Relaxed structures: SrBe2PAs

In SrBe2PAs, every Sr atom was replaced by Ca or Ba. Each began in the structure of SrBe2PAs, and the atoms and the lattice relaxed within its symmetry.

SrBe2PAs (I4mm), relaxed in PBEsol (VASP):
{"group": "I4mm", "cell": {"a": 3.71, "c": 12.503}, "sites": [["As", "2a", 0, 0, 0.6489], ["Be", "4b", 0, 0.5, 0.2578], ["P", "2a", 0, 0, 0.3576], ["Sr", "2a", 0, 0, 0.9998]]}

SrBe2PAs (I4mm), relaxed in TM (VASP):
{"group": "I4mm", "cell": {"a": 3.707, "c": 12.535}, "sites": [["As", "2a", 0, 0, 0.6496], ["Be", "4b", 0, 0.5, 0.2578], ["P", "2a", 0, 0, 0.3571], ["Sr", "2a", 0, 0, 0.9997]]}

CaBe2PAs (I4mm), relaxed in PBEsol (VASP):
{"group": "I4mm", "cell": {"a": 3.633, "c": 12.213}, "sites": [["As", "2a", 0, 0, 0.6437], ["Be", "4b", 0, 0.5, 0.2581], ["Ca", "2a", 0, 0, 0.9994], ["P", "2a", 0, 0, 0.3624]]}

CaBe2PAs (I4mm), relaxed in r2SCAN (VASP):
{"group": "I4mm", "cell": {"a": 3.66, "c": 12.373}, "sites": [["As", "2a", 0, 0, 0.6455], ["Be", "4b", 0, 0.5, 0.2578], ["Ca", "2a", 0, 0, 0.0007], ["P", "2a", 0, 0, 0.3601]]}

CaBe2PAs (I4mm), relaxed in TM (VASP):
{"group": "I4mm", "cell": {"a": 3.626, "c": 12.253}, "sites": [["As", "2a", 0, 0, 0.6445], ["Be", "4b", 0, 0.5, 0.258], ["Ca", "2a", 0, 0, 0.9994], ["P", "2a", 0, 0, 0.3619]]}

BaBe2PAs (I4mm), relaxed in PBEsol (VASP):
{"group": "I4mm", "cell": {"a": 3.776, "c": 12.816}, "sites": [["As", "2a", 0, 0, 0.6537], ["Ba", "2a", 0, 0, 0.9997], ["Be", "4b", 0, 0.5, 0.2577], ["P", "2a", 0, 0, 0.3532]]}

BaBe2PAs (I4mm), relaxed in r2SCAN (VASP):
{"group": "I4mm", "cell": {"a": 3.812, "c": 13.05}, "sites": [["As", "2a", 0, 0, 0.6557], ["Ba", "2a", 0, 0, 0.0007], ["Be", "4b", 0, 0.5, 0.2573], ["P", "2a", 0, 0, 0.3509]]}

BaBe2PAs (I4mm), relaxed in TM (VASP):
{"group": "I4mm", "cell": {"a": 3.778, "c": 12.862}, "sites": [["As", "2a", 0, 0, 0.6546], ["Ba", "2a", 0, 0, 0.9998], ["Be", "4b", 0, 0.5, 0.2576], ["P", "2a", 0, 0, 0.3523]]}

CaBe2PAs (I4mm), held on the lattice of SrBe2PAs, relaxed in PBEsol (VASP):
{"group": "I4mm", "cell": {"a": 3.71, "c": 12.504}, "sites": [["As", "2a", 0, 0, 0.6461], ["Be", "4b", 0, 0.5, 0.258], ["Ca", "2a", 0, 0, 0.9996], ["P", "2a", 0, 0, 0.3602]]}

CaBe2PAs (I4mm), held on the lattice of SrBe2PAs, relaxed in r2SCAN (VASP):
{"group": "I4mm", "cell": {"a": 3.738, "c": 12.685}, "sites": [["As", "2a", 0, 0, 0.6477], ["Be", "4b", 0, 0.5, 0.2576], ["Ca", "2a", 0, 0, 0.0012], ["P", "2a", 0, 0, 0.3578]]}

CaBe2PAs (I4mm), held on the lattice of SrBe2PAs, relaxed in TM (VASP):
{"group": "I4mm", "cell": {"a": 3.706, "c": 12.535}, "sites": [["As", "2a", 0, 0, 0.6468], ["Be", "4b", 0, 0.5, 0.258], ["Ca", "2a", 0, 0, 0.9992], ["P", "2a", 0, 0, 0.3599]]}
